Relaxed structures from a DFT study of Ge on Si's site in Si2ON2 (Cmc21)

They can include metastable forms and reference structures, such as a clean host or a free molecule. Learned potentials proposed many of the starting structures, and made any amorphous part.

A periodic cell (GeN32O16Si31), relaxed in r2SCAN:
80
Lattice="8.8846 -5.5009 0 -8.8846 -5.5009 0 0 -5.5009 -9.712" pbc="T T T"
Si -1.574 -10.178 -9.705
Si 7.262 -10.147 -9.696
Si -2.848 -7.416 -9.709
O -4.472 -12.551 -9.495
O 4.473 -12.535 -9.493
O 0.003 -9.858 -9.461
O -0.109 -15.171 -9.376
N -2.602 -14.438 -8.958
N -1.958 -11.688 -8.954
N 1.95 -11.692 -8.964
N 6.965 -11.681 -8.953
N 2.523 -8.961 -8.966
N -2.497 -8.931 -8.95
N 2.607 -14.397 -8.936
N 1.883 -6.273 -8.943
Si -1.567 -11.836 -7.285
Si 1.576 -11.845 -7.292
Si -5.977 -9.08 -7.265
Si -2.851 -9.08 -7.273
Si 2.861 -9.091 -7.284
Si 5.986 -9.074 -7.272
Si -1.573 -6.317 -7.274
Si 1.561 -6.344 -7.268
O 0.005 -12.179 -7.052
O -4.414 -9.418 -6.987
O 4.424 -9.41 -6.988
O -0.009 -6.641 -6.983
N -2.502 -13.066 -6.527
N 2.516 -13.071 -6.53
N -6.928 -10.324 -6.542
N -1.915 -10.319 -6.529
N 1.925 -10.328 -6.542
N 6.925 -10.311 -6.527
N -2.496 -7.564 -6.526
N 2.496 -7.578 -6.533
Si -1.56 -10.171 -4.853
Si 1.577 -10.179 -4.865
Si -6.007 -7.432 -4.861
Si -2.865 -7.422 -4.852
Si 2.881 -7.424 -4.868
Si 6.022 -7.418 -4.852
Si -1.573 -4.67 -4.857
Si 1.575 -4.681 -4.867
O 0.011 -9.843 -4.598
O -4.438 -7.104 -4.598
O 4.449 -7.088 -4.609
O 0.004 -4.353 -4.622
N -1.938 -11.679 -4.097
N 1.933 -11.703 -4.13
N -6.384 -8.944 -4.111
N -2.487 -8.931 -4.099
N 2.523 -8.94 -4.131
N 6.398 -8.926 -4.096
N -1.947 -6.178 -4.097
N 1.948 -6.191 -4.109
Si 2.889 -9.074 -2.462
Si -7.319 -6.352 -2.463
Si -2.87 -9.079 -2.429
Si -1.573 -6.333 -2.424
Si 1.573 -6.341 -2.436
Si 7.312 -6.325 -2.423
Si -2.855 -3.578 -2.425
Si 2.867 -3.592 -2.438
O -0.002 -12.157 -2.179
O -4.444 -9.407 -2.191
O 4.454 -9.4 -2.185
O 0 -6.666 -2.19
N 1.932 -10.321 -1.783
N -1.955 -10.322 -1.664
N -6.401 -7.585 -1.686
N -2.503 -7.571 -1.668
N 2.505 -7.579 -1.678
N 6.404 -7.574 -1.668
N -1.939 -4.823 -1.667
N 1.944 -4.832 -1.68
Si -2.902 -7.414 0
Si 2.909 -7.399 -0.011
Ge -7.333 -4.65 -0.013
Si 1.575 -4.685 -0.005
Si 2.854 -1.947 -0.011

A periodic cell (GeN32O16Si31, charge +2), relaxed in r2SCAN:
80
Lattice="8.8846 -5.5009 0 -8.8846 -5.5009 0 0 -5.5009 -9.712" pbc="T T T"
Si 7.206 -10.121 -9.711
Si 2.935 -7.367 -9.704
O 4.415 -12.454 -9.596
Si 1.495 -10.064 -9.625
O -0.056 -9.711 -9.612
O -4.417 -12.495 -9.498
O -0.16 -15.094 -9.311
N -2.618 -14.405 -8.972
N -1.908 -11.649 -8.976
N 6.909 -11.643 -8.978
N -2.569 -8.893 -8.964
N 1.919 -11.599 -8.942
N 2.441 -8.819 -8.907
N -6.747 -11.476 -8.83
N -6.044 -10.016 -8.835
Si 1.601 -11.907 -7.281
Si -1.536 -11.814 -7.298
Si -2.831 -9.068 -7.266
Si 5.992 -9.038 -7.28
Si -1.599 -6.293 -7.306
Si -5.93 -9.315 -7.191
Si 2.859 -9.091 -7.239
O -0.019 -6.682 -7.174
Si 1.544 -6.346 -7.178
O 0.025 -12.218 -7.072
O 4.428 -9.395 -7.017
O -4.36 -9.47 -6.866
N -1.835 -10.282 -6.558
N -6.371 -7.719 -6.617
N -2.52 -13.02 -6.548
N 1.969 -10.386 -6.534
N 6.955 -10.278 -6.548
N 2.463 -7.596 -6.487
N -2.5 -7.537 -6.546
N 1.922 -4.894 -6.387
Si -1.517 -10.155 -4.871
Si 1.602 -10.226 -4.863
Si -6.013 -7.528 -4.905
Si -2.873 -7.418 -4.876
Si 5.999 -7.371 -4.872
Si -1.619 -4.639 -4.86
Si 2.88 -7.439 -4.836
Si 1.51 -4.71 -4.758
O 0.052 -9.856 -4.578
O -4.462 -7.181 -4.633
O 4.426 -7.024 -4.594
O -0.046 -4.35 -4.526
N 1.928 -11.788 -4.173
N -1.931 -11.655 -4.118
N 2.555 -8.974 -4.133
N -2.441 -8.909 -4.12
N 6.334 -8.896 -4.125
N 1.879 -6.247 -4.063
N -2.003 -6.148 -4.114
N -6.402 -9 -4.028
Si -2.8 -9.055 -2.455
Si 2.878 -9.116 -2.47
Si -7.348 -6.45 -2.516
Si 1.461 -6.431 -2.452
Si -2.907 -3.532 -2.452
Si -1.662 -6.27 -2.443
Si 7.316 -6.32 -2.449
Si 2.963 -3.63 -2.388
O -4.364 -9.429 -2.17
O 8.868 -6.742 -2.184
O 4.419 -9.368 -2.142
O -0.082 -6.534 -2.128
N 1.869 -10.377 -1.883
N -1.877 -10.292 -1.689
N -2.503 -7.549 -1.682
N 6.355 -7.529 -1.698
N -2.025 -4.78 -1.687
N 2.371 -7.661 -1.64
N -6.419 -7.636 -1.635
N 2.226 -5.053 -1.493
Si 2.98 -6.597 -0.449
Ge 1.387 -10.028 -0.205
Si -2.854 -7.377 -0.012
Si -1.641 -4.626 -0.029
Si -2.878 -1.884 -0.031

A periodic cell (GeN32O16Si31, charge -2), relaxed in r2SCAN:
80
Lattice="8.8846 -5.5009 0 -8.8846 -5.5009 0 0 -5.5009 -9.712" pbc="T T T"
Si -2.869 -12.934 -9.693
Si -1.587 -10.156 -9.708
O 4.389 -12.665 -9.513
O -4.456 -12.617 -9.474
Si 7.563 -10.18 -9.546
O 0 -9.854 -9.507
N 2.385 -14.428 -8.973
N 1.928 -11.686 -9.001
N 6.884 -11.707 -8.992
N -2.503 -8.925 -8.971
N 2.494 -8.939 -9.01
N 1.838 -6.239 -8.999
N -2.406 -14.4 -8.938
N -1.967 -11.658 -8.949
O 8.51 -10.308 -8.087
Si -1.378 -6.146 -7.361
Si -1.584 -11.794 -7.28
Si 1.58 -11.829 -7.322
Si -6.04 -9.102 -7.343
Si 2.875 -9.054 -7.341
Si 6.041 -9.061 -7.274
Si -2.851 -8.996 -7.285
Si 1.509 -6.332 -7.321
O -0.002 -12.102 -7.058
O -4.442 -9.345 -7.108
O 4.447 -9.336 -7.136
O 0.034 -6.849 -6.823
N 2.482 -13.086 -6.57
N 1.979 -10.32 -6.579
N 2.533 -7.552 -6.583
N -2.437 -7.51 -6.556
N -2.471 -13.044 -6.506
N -6.887 -10.357 -6.536
N -1.963 -10.288 -6.523
N 6.75 -10.351 -6.415
Si 1.611 -10.183 -4.903
Si -1.552 -10.138 -4.857
Si -5.992 -7.454 -4.913
Si -2.824 -7.395 -4.902
Si 2.89 -7.42 -4.916
Si 1.579 -4.694 -4.894
Si 6.042 -7.386 -4.836
Si -1.603 -4.664 -4.837
O 0.039 -9.857 -4.654
O -4.423 -7.133 -4.655
O -0.001 -4.366 -4.664
O 4.457 -7.073 -4.623
N 1.956 -11.718 -4.183
N 2.551 -8.941 -4.169
N -1.941 -11.634 -4.076
N -6.371 -8.956 -4.133
N -2.436 -8.891 -4.082
N 6.432 -8.882 -4.071
N -1.964 -6.157 -4.062
N 1.946 -6.203 -4.128
Si 2.88 -9.099 -2.479
Si -7.28 -6.345 -2.501
Si 1.574 -6.337 -2.461
Si 2.913 -3.59 -2.462
Si -2.8 -9.082 -2.396
Si -1.588 -6.311 -2.411
Si 7.338 -6.282 -2.391
Si -2.85 -3.537 -2.42
O 0.028 -12.188 -2.233
O -4.396 -9.419 -2.221
O 4.462 -9.359 -2.208
O -0.004 -6.619 -2.184
N 1.987 -10.356 -1.821
N -6.359 -7.584 -1.724
N -2.492 -7.551 -1.651
N 2.462 -7.597 -1.715
N 6.392 -7.537 -1.672
N -1.951 -4.797 -1.666
N 1.969 -4.829 -1.711
N -1.858 -10.284 -1.617
Ge 1.137 -10.12 -0.099
Si 2.814 -7.47 -0.033
Si 1.576 -4.674 -0.04
Si -2.901 -1.912 -0.004
Si 2.837 -1.897 -0.032

A periodic cell (GeN32O16Si31, charge -4), relaxed in r2SCAN:
80
Lattice="8.8846 -5.5009 0 -8.8846 -5.5009 0 0 -5.5009 -9.712" pbc="T T T"
Si -2.789 -13.053 -9.684
Si -1.593 -10.217 -9.704
Si -2.876 -7.46 -9.71
Si 2.865 -7.344 -9.694
O -4.369 -12.728 -9.499
O 4.446 -12.604 -9.488
Si 7.739 -10.32 -9.467
O -0.014 -9.862 -9.518
N 2.414 -14.35 -9
N -6.981 -11.74 -9.008
N 1.972 -11.622 -8.998
N -2.54 -9.002 -8.968
N 2.522 -8.93 -9.011
N -1.919 -6.324 -8.958
N -2.327 -14.516 -8.904
N -1.924 -11.733 -8.949
O -0.259 -5.024 -7.941
Si 1.348 -6.171 -7.459
Si -6.075 -9.068 -7.388
Si -1.557 -11.856 -7.28
Si 1.621 -11.777 -7.323
Si -2.894 -9.069 -7.28
Si 6.041 -9.137 -7.278
Si 2.856 -8.959 -7.329
Si -1.379 -6.264 -7.299
O 0.036 -12.087 -7.059
O -4.479 -9.373 -7.082
O 4.436 -9.305 -7.117
O 0.029 -6.966 -6.736
N 2.509 -13.028 -6.555
N 1.977 -10.264 -6.566
N 2.516 -7.461 -6.606
N -2.416 -13.127 -6.505
N -1.992 -10.359 -6.527
N -6.936 -10.273 -6.537
N -2.47 -7.59 -6.541
N 6.701 -10.441 -6.399
Si 2.884 -7.348 -4.973
Si -1.566 -10.194 -4.862
Si 1.609 -10.124 -4.888
Si -2.851 -7.456 -4.891
Si -6.021 -7.387 -4.887
Si 6.045 -7.444 -4.853
Si 1.563 -4.635 -4.909
Si -1.629 -4.725 -4.835
O 0.013 -9.854 -4.675
O 4.479 -7.067 -4.665
O -0.04 -4.379 -4.657
O -4.431 -7.137 -4.624
N 2.533 -8.851 -4.188
N -1.91 -11.714 -4.104
N 1.981 -11.629 -4.121
N -2.475 -8.959 -4.094
N 6.38 -8.952 -4.07
N -6.434 -8.876 -4.116
N -1.967 -6.226 -4.058
N 2.006 -6.112 -4.14
Si 2.85 -9.009 -2.498
Si 1.65 -6.244 -2.478
Si -2.805 -9.153 -2.396
Si -1.548 -6.367 -2.413
Si 7.322 -6.344 -2.402
Si -7.316 -6.223 -2.402
Si -2.896 -3.615 -2.414
Si 2.89 -3.477 -2.45
O 0.058 -6.518 -2.276
O 0.017 -12.229 -2.243
O -4.425 -9.353 -2.236
O 4.407 -9.449 -2.223
N 1.754 -10.129 -1.871
N 2.657 -7.439 -1.771
N 6.389 -7.623 -1.677
N -6.315 -7.464 -1.709
N -1.989 -4.872 -1.658
N 1.959 -4.73 -1.708
N -1.94 -10.389 -1.65
N -2.399 -7.637 -1.65
Ge 0.693 -9.1 -0.552
Si 2.86 -7.414 -0.029
Si 1.589 -4.624 -0.032

A periodic cell (GeN32O16Si31, charge -3, atomic moments summing to 0.5 μB), relaxed in r2SCAN:
80
Lattice="8.8846 -5.5009 0 -8.8846 -5.5009 0 0 -5.5009 -9.712" pbc="T T T"
Si -2.871 -13.003 -9.693
Si -1.632 -10.197 -9.699
O 4.44 -12.489 -9.592
O -4.458 -12.656 -9.484
Si 7.619 -10.283 -9.545
O -0.045 -9.875 -9.497
N -2.405 -14.476 -8.951
N 2.67 -14.408 -8.967
N 6.917 -11.787 -8.954
N 1.946 -11.661 -9
N -7.054 -11.645 -9.021
N -2.578 -8.975 -8.964
N 2.432 -8.887 -9.011
N -1.97 -11.714 -8.949
O -0.397 -4.835 -7.997
Si 1.472 -6.245 -7.357
Si -1.561 -11.843 -7.286
Si 1.603 -11.811 -7.322
Si -5.958 -9.068 -7.327
Si 6.029 -9.109 -7.293
Si -2.834 -9.031 -7.256
Si 2.845 -8.999 -7.349
Si -1.367 -6.175 -7.334
O 4.418 -9.309 -7.162
O 0.026 -12.133 -7.068
O -4.396 -9.366 -6.921
O 0.053 -6.854 -6.773
N 2.528 -13.043 -6.563
N 1.957 -10.28 -6.585
N 2.527 -7.488 -6.606
N -2.45 -13.096 -6.515
N -6.886 -10.295 -6.54
N -1.926 -10.33 -6.535
N -2.401 -7.552 -6.536
N 6.675 -10.409 -6.396
Si -1.556 -10.176 -4.859
Si 1.605 -10.154 -4.905
Si -5.987 -7.422 -4.902
Si -2.82 -7.428 -4.894
Si 2.876 -7.378 -4.939
Si 6.034 -7.423 -4.854
Si 1.564 -4.656 -4.905
Si -1.629 -4.697 -4.84
O 4.457 -7.075 -4.654
O -0.03 -4.368 -4.691
O 0.026 -9.868 -4.64
O -4.411 -7.138 -4.634
N 1.977 -11.677 -4.184
N 2.526 -8.892 -4.184
N -1.95 -11.677 -4.098
N -6.415 -8.91 -4.121
N -2.456 -8.933 -4.091
N 6.401 -8.919 -4.071
N -1.954 -6.193 -4.053
N 1.954 -6.157 -4.126
Si 2.849 -9.063 -2.487
Si -7.311 -6.308 -2.504
Si 1.581 -6.309 -2.456
Si 2.876 -3.544 -2.451
Si -2.826 -9.126 -2.404
Si -1.589 -6.35 -2.402
Si 7.322 -6.321 -2.407
Si -2.876 -3.575 -2.418
O 0.012 -12.238 -2.322
O -4.438 -9.394 -2.232
O 4.429 -9.38 -2.225
O 0.004 -6.611 -2.189
N 1.897 -10.294 -1.865
N -2.485 -7.599 -1.654
N 2.497 -7.551 -1.717
N 6.411 -7.594 -1.67
N -6.372 -7.531 -1.72
N -1.992 -4.844 -1.658
N 1.932 -4.787 -1.706
N -1.925 -10.347 -1.642
Ge 1.049 -9.922 -0.158
Si 2.884 -7.432 -0.024
Si 1.546 -4.652 -0.031
Si -2.891 -1.929 -0.003
Si 2.804 -1.833 -0.022

A periodic cell (GeN32O16Si31, charge -1, atomic moments summing to 0.7 μB), relaxed in r2SCAN:
80
Lattice="8.8846 -5.5009 0 -8.8846 -5.5009 0 0 -5.5009 -9.712" pbc="T T T"
Si -2.971 -12.873 -9.693
Si -1.555 -10.168 -9.691
Si -2.861 -7.411 -9.697
Si 7.228 -10.098 -9.571
O 4.444 -12.606 -9.536
O -4.529 -12.464 -9.505
O 0.029 -9.882 -9.461
N 2.552 -14.455 -8.981
N 1.953 -11.726 -8.993
N 2.54 -8.968 -8.996
N 1.791 -6.268 -8.994
N -1.979 -11.67 -8.939
N 6.873 -11.661 -8.91
N -2.463 -8.915 -8.935
N 6.139 -8.905 -8.945
O -0.278 -15.162 -8.844
Si 1.582 -11.871 -7.32
Si -1.567 -11.822 -7.275
Si -6.001 -9.124 -7.334
Si -2.857 -9.073 -7.265
Si 2.836 -9.084 -7.307
Si -1.609 -6.294 -7.253
Si 1.514 -6.338 -7.327
Si 5.943 -9.042 -7.243
O 0.003 -12.169 -7.065
O -4.422 -9.431 -7.034
O -0.05 -6.623 -6.96
O 4.389 -9.364 -6.925
N 2.516 -13.111 -6.572
N -6.919 -10.357 -6.558
N 1.929 -10.349 -6.578
N 2.446 -7.58 -6.565
N -2.494 -13.043 -6.503
N -1.916 -10.305 -6.506
N 6.858 -10.299 -6.496
N -2.509 -7.564 -6.5
Si 1.609 -10.212 -4.892
Si -6.006 -7.486 -4.906
Si 2.879 -7.445 -4.909
Si 1.584 -4.718 -4.894
Si -1.575 -4.649 -4.853
Si -1.534 -10.146 -4.834
Si -2.862 -7.411 -4.829
Si 6.035 -7.375 -4.827
O 0.046 -9.848 -4.608
O -4.446 -7.142 -4.599
O 4.447 -7.075 -4.641
O 0.013 -4.373 -4.649
N 1.925 -11.762 -4.2
N 2.577 -8.974 -4.178
N -6.36 -8.994 -4.135
N -2.432 -8.898 -4.059
N 6.461 -8.872 -4.08
N 1.933 -6.231 -4.131
N -1.975 -6.144 -4.076
N -1.949 -11.627 -4.048
Si 2.951 -9.116 -2.499
Si -7.241 -6.37 -2.509
Si 1.573 -6.381 -2.457
Si 2.894 -3.635 -2.457
Si -2.836 -9.062 -2.388
Si -1.581 -6.313 -2.409
Si 7.372 -6.268 -2.376
Si -2.783 -3.521 -2.413
O 0.056 -12.118 -2.219
O -4.408 -9.448 -2.213
O 4.535 -9.303 -2.21
O -0.011 -6.672 -2.202
N 2.175 -10.435 -1.846
N -6.395 -7.645 -1.716
N 2.487 -7.629 -1.719
N 1.966 -4.875 -1.7
N -1.906 -4.793 -1.656
N -1.879 -10.262 -1.587
N -2.534 -7.531 -1.645
N 6.474 -7.532 -1.636
Ge 1.299 -10.101 -0.122
Si 2.876 -7.477 -0.042
Si 1.603 -4.711 -0.024
Si 2.802 -1.91 -0.032

A periodic cell (GeN32O16Si31, charge -4), relaxed in r2SCAN:
80
Lattice="8.8846 -5.5009 0 -8.8846 -5.5009 0 0 -5.5009 -9.712" pbc="T T T"
Si -1.62 -10.25 -9.685
Si 1.581 -10.146 -9.71
Si 7.442 -10.261 -9.621
O -4.52 -12.502 -9.538
O -0.028 -9.931 -9.46
N 6.204 -9.03 -9.116
N -1.962 -11.785 -8.963
N -7.129 -11.603 -9.002
N 2.06 -11.636 -8.986
N -2.572 -9.017 -8.952
N 2.456 -8.851 -9.001
N -1.862 -6.35 -8.962
N -5.716 -8.824 -8.919
O 7.925 -9.962 -7.846
Si 6.229 -9.243 -7.373
Si -1.487 -11.918 -7.31
Si 1.698 -11.797 -7.321
Si -5.818 -9.037 -7.312
Si 2.947 -8.979 -7.347
Si -1.479 -6.155 -7.29
Si 1.554 -6.217 -7.342
O 4.516 -9.2 -7.155
Si -2.803 -9.107 -7.237
O 0.114 -12.112 -7.115
O 0.047 -6.604 -6.83
O -4.323 -9.436 -6.728
N -1.882 -10.414 -6.557
N 2.041 -10.262 -6.573
N -6.863 -10.235 -6.559
N 2.515 -7.484 -6.584
N -2.285 -13.22 -6.534
N 2.591 -13.024 -6.533
N -2.335 -7.636 -6.526
N -2.469 -5.095 -6.261
Si -1.541 -10.241 -4.877
Si 1.637 -10.13 -4.904
Si -2.805 -7.481 -4.893
Si 6.078 -7.518 -4.912
Si -5.979 -7.403 -4.87
Si 2.9 -7.368 -4.924
Si 1.543 -4.633 -4.925
Si -1.678 -4.786 -4.825
O 0.039 -9.885 -4.677
O 4.503 -7.114 -4.728
O -0.071 -4.412 -4.75
O -4.391 -7.181 -4.591
N 2.007 -11.637 -4.15
N -1.925 -11.758 -4.144
N -2.461 -9.006 -4.11
N 6.388 -8.987 -4.056
N -6.49 -8.872 -4.106
N 2.52 -8.861 -4.149
N 1.99 -6.123 -4.12
N -1.904 -6.286 -4.026
Si -7.359 -6.245 -2.479
Si -2.885 -9.164 -2.435
Si 2.824 -9.051 -2.438
Si -1.555 -6.413 -2.382
Si 7.277 -6.384 -2.447
Si 1.621 -6.297 -2.436
Si -2.894 -3.648 -2.409
Si 2.81 -3.496 -2.441
O -0.02 -12.22 -2.324
O -4.503 -9.342 -2.273
O 4.403 -9.455 -2.222
O 0.046 -6.656 -2.167
N 1.753 -10.209 -1.848
N -2.067 -10.441 -1.7
N 6.445 -7.684 -1.676
N -2.501 -7.64 -1.683
N -6.432 -7.484 -1.705
N 2.583 -7.506 -1.703
N 1.906 -4.759 -1.689
N -1.982 -4.904 -1.647
Ge 0.871 -9.666 -0.136
Si -2.973 -7.5 -0.024
Si 3.048 -7.396 -0.003
O 4.569 -6.784 -0.004
Si -2.843 -1.958 -0.01
Si 2.741 -1.763 -0.01

A periodic cell (GeN32O16Si31, charge -4), relaxed in r2SCAN:
80
Lattice="8.8846 -5.5009 0 -8.8846 -5.5009 0 0 -5.5009 -9.712" pbc="T T T"
O -4.453 -12.691 -9.52
O -0.056 -9.914 -9.504
N -2.407 -14.531 -8.985
N -1.97 -11.746 -8.974
N -7.064 -11.602 -9.047
N 2.005 -11.647 -8.981
N -2.587 -8.978 -8.972
N 2.411 -8.862 -9.003
N -1.881 -6.316 -8.975
N -5.676 -8.792 -8.9
O -0.107 -5.048 -7.789
Si 1.298 -6.088 -7.413
Si -1.533 -11.878 -7.315
Si 1.641 -11.807 -7.313
Si 6.015 -9.159 -7.329
Si -2.83 -9.057 -7.255
Si -5.825 -9.042 -7.295
Si 2.821 -8.947 -7.333
Si -1.312 -6.248 -7.328
O 4.405 -9.33 -7.174
O 0.053 -12.161 -7.094
O -4.322 -9.42 -6.71
O 0.052 -7.049 -6.74
N -2.447 -13.135 -6.563
N -1.875 -10.354 -6.579
N 1.943 -10.259 -6.573
N -2.434 -7.556 -6.565
N 2.53 -7.434 -6.622
N 2.561 -13.018 -6.529
N -6.807 -10.254 -6.518
N 6.712 -10.434 -6.447
Si 2.858 -7.354 -4.968
Si -1.558 -10.206 -4.896
Si 1.596 -10.122 -4.893
Si 6.016 -7.47 -4.907
Si -5.999 -7.387 -4.871
Si -2.841 -7.448 -4.922
Si -1.614 -4.727 -4.876
Si 1.593 -4.631 -4.912
O 4.458 -7.105 -4.665
O -0.022 -4.39 -4.707
O 0.005 -9.877 -4.625
O -4.412 -7.126 -4.596
N -1.947 -11.728 -4.17
N 1.979 -11.634 -4.154
N 2.485 -8.848 -4.165
N -2.486 -8.969 -4.135
N 6.383 -8.965 -4.108
N -6.455 -8.863 -4.094
N -1.944 -6.227 -4.082
N 1.986 -6.12 -4.111
Si -2.886 -9.145 -2.465
Si 2.795 -9.041 -2.455
Si 7.284 -6.392 -2.487
Si -7.345 -6.244 -2.472
Si -1.573 -6.383 -2.427
Si 1.61 -6.292 -2.443
Si -2.913 -3.629 -2.449
Si 2.821 -3.495 -2.433
O -0.019 -12.224 -2.341
O 4.388 -9.417 -2.267
O -4.487 -9.34 -2.248
O 0.021 -6.616 -2.21
N 1.77 -10.218 -1.848
N -2.073 -10.438 -1.736
N -2.453 -7.655 -1.68
N 6.434 -7.667 -1.704
N -6.404 -7.482 -1.706
N 2.534 -7.514 -1.69
N -2.02 -4.89 -1.675
N 1.914 -4.761 -1.689
O 4.54 -6.734 -0.059
Si 7.494 -4.834 -0.056
Ge 0.935 -9.767 -0.034
Si -2.87 -7.535 -0.005
Si 3.026 -7.383 -0.002
Si -1.646 -4.715 -0.002
Si 1.554 -4.65 -0.007
Si -2.875 -1.92 -0.032
Si 2.779 -1.796 -0.003

A periodic cell (GeN64O32Si63), relaxed in r2SCAN:
160
Lattice="-8.8846 0 9.712 8.8846 0 9.712 -8.8846 11.0019 0" pbc="T T T"
N -6.355 7.54 0.749
Si -2.898 1.929 2.433
Si -1.572 4.675 2.426
Si -6.005 7.417 2.43
Si -7.318 10.159 2.451
O -4.435 7.096 2.684
O -8.894 9.865 2.718
N -1.958 0.692 3.181
N 1.954 0.683 3.174
N -2.504 3.438 3.18
N -6.939 6.182 3.181
N -6.385 8.921 3.192
Si 1.574 0.83 4.849
Si -6.009 3.586 4.841
Si -1.574 0.836 4.851
Si -2.867 3.587 4.854
Si -7.309 6.328 4.855
Si -1.568 6.335 4.854
Si -11.754 9.085 4.856
Si -6.011 9.076 4.861
O 0.002 1.155 5.09
O -4.439 3.918 5.096
O -8.88 6.657 5.102
O -4.44 9.406 5.106
N -6.368 2.071 5.581
N -2.493 2.079 5.611
N 2.5 2.07 5.608
N -6.942 4.816 5.608
N -1.941 4.826 5.61
N -6.381 7.565 5.612
N -2.495 7.574 5.611
N -10.83 10.328 5.609
N -6.941 10.32 5.607
Si -5.999 1.936 7.25
Si -2.86 1.929 7.283
Si 2.866 1.923 7.281
Si -7.313 4.672 7.282
Si -1.569 4.68 7.282
Si 1.572 4.675 7.28
Si -11.751 7.428 7.283
Si -6.013 7.422 7.285
Si -2.868 7.426 7.284
Si -10.457 10.178 7.282
Si -7.313 10.174 7.28
Si -1.578 10.179 7.288
O -4.434 1.607 7.522
O 4.438 1.6 7.524
O -8.885 4.347 7.529
O 0.001 4.352 7.526
O -4.44 7.098 7.529
O -8.885 9.848 7.525
N -6.951 0.685 7.932
N -1.941 0.686 8.04
N 1.94 0.682 8.035
N -6.379 3.432 8.037
N -2.488 3.437 8.039
N 2.492 3.432 8.034
N -10.825 6.188 8.039
N -6.944 6.183 8.036
N -1.938 6.189 8.039
N 1.946 6.183 8.034
N -11.381 8.938 8.039
N -6.383 8.935 8.035
N -2.502 8.936 8.04
Ge -7.321 0.849 9.704
Si -1.576 0.834 9.715
Si 1.569 0.829 9.708
Si 7.259 0.852 9.724
Si -5.98 3.611 9.706
Si -2.853 3.594 9.712
Si 2.857 3.582 9.708
Si 5.987 3.588 9.71
Si -10.461 6.328 9.714
Si -7.316 6.331 9.709
Si -1.563 6.338 9.712
Si 1.575 6.324 9.707
Si -14.899 9.051 9.706
Si -11.757 9.084 9.712
Si -6.013 9.083 9.708
Si -2.868 9.082 9.714
O 4.42 3.942 9.947
O -4.416 3.969 9.939
O -13.332 9.414 9.945
O -0.003 1.154 9.958
O -8.988 1.305 10.039
O -8.888 6.654 9.959
O 0.008 6.673 9.952
O -4.44 9.408 9.957
N -6.292 2.12 10.499
N -2.504 2.078 10.471
N 2.499 2.069 10.461
N 6.291 2.068 10.463
N -10.837 4.817 10.467
N -6.936 4.826 10.465
N -1.92 4.826 10.467
N 1.919 4.811 10.46
N -11.387 7.573 10.466
N -6.383 7.57 10.457
N -2.494 7.573 10.467
N -15.86 10.236 10.489
N -10.835 10.326 10.468
N -6.943 10.321 10.46
N -1.942 10.325 10.468
Si 2.858 1.925 12.137
Si -7.31 4.674 12.138
Si -1.567 4.682 12.143
Si 1.568 4.676 12.135
Si -11.751 7.428 12.141
Si -6.012 7.421 12.129
Si -2.868 7.428 12.14
Si -10.454 10.176 12.14
Si -7.314 10.171 12.132
Si -1.578 10.184 12.145
Si -5.984 1.935 12.168
Si -2.856 1.93 12.151
O -4.419 1.6 12.439
O 4.422 1.597 12.414
O -8.883 4.348 12.379
O 0 4.351 12.395
O -4.44 7.096 12.377
O -8.884 9.837 12.376
N -1.924 0.687 12.895
N 1.929 0.684 12.883
N -6.379 3.443 12.905
N -2.493 3.443 12.898
N 2.499 3.441 12.883
N -10.82 6.189 12.893
N -6.942 6.187 12.889
N -1.938 6.192 12.896
N -11.382 8.938 12.897
N -6.378 8.932 12.88
N -2.506 8.94 12.893
Si -1.565 0.834 14.572
Si 1.573 0.828 14.558
Si -6.012 3.584 14.575
Si -2.867 3.585 14.571
Si -7.31 6.33 14.562
Si -1.569 6.335 14.57
Si -11.752 9.085 14.571
Si -6.01 9.074 14.551
O 0.006 1.16 14.82
O -4.439 3.908 14.823
O -8.88 6.66 14.811
O -4.443 9.406 14.81
N -2.494 2.075 15.324
N -6.942 4.822 15.322
N -1.941 4.825 15.325
N -6.378 7.567 15.313
N -2.495 7.576 15.323
N -10.827 10.326 15.325
N -6.955 10.303 15.291
Si -2.874 1.927 16.995
Si -1.573 4.676 16.999
Si -6.011 7.42 16.987
Si -7.319 10.155 16.961
O -4.439 7.099 17.236
O -8.889 9.847 17.24
N -6.391 8.928 17.742
N -1.955 0.684 17.755
N -2.508 3.438 17.751
